Computed properties of Hf3SSe3Te2 (Cm)

The starting structure is that of HfSe2 (P-3m1), with 1/6 of the Se replaced by S and 1/3 of the Se replaced by Te in one ordered arrangement.

Method
We optimised the atoms and lattice with plane-wave PBE+D3(BJ) in GPAW, keeping the symmetry.

Computing times, on virtual CPUs of a shared server
Method | k-points | One run
PBE+D3(BJ) (GPAW) | 8×5×8 | 2.9 min on 8 CPUs
One run is the wall time to compute the 9-atom cell from scratch, at fixed geometry with those k-points, plus any analysis of its bands, orbitals and charges, which differs between methods.

The density of states is a broadened average over interpolated bands, and can be 20% or more from the value at the Fermi level itself. The formation energy's elemental references include the S8 molecule. The k-mesh alone can make changes of about 3% in the density of states, so its trend here is hardly resolved.

Structure
data_Hf3SSe3Te2
_symmetry_space_group_name_H-M 'Cm'
_symmetry_Int_Tables_number 8
_cell_length_a 19.502
_cell_length_b 3.715
_cell_length_c 6.339
_cell_angle_alpha 90
_cell_angle_beta 93.01
_cell_angle_gamma 90
loop_
_atom_site_label
_atom_site_fract_x
_atom_site_fract_y
_atom_site_fract_z
S1 0.1078 0 0.7824
Se1 0.8915 0 0.2381
Se2 0.771 0 0.7385
Se3 0.2276 0 0.2495
Te1 0.4402 0 0.7054
Te2 0.5624 0 0.2985
Hf1 0.0016 0 0.0006
Hf2 0.3302 0 0.9949
Hf3 0.6679 0 0.992

Properties
Property | PBE+D3(BJ)
Formation energy (eV/atom) | −1.212
Volume per atom (Å³) | 25.48
Density of states at E_F (states/eV per atom) | 0.17

It has no band gap in PBE+D3(BJ), and the states at the Fermi level are mainly Hf d and Te p.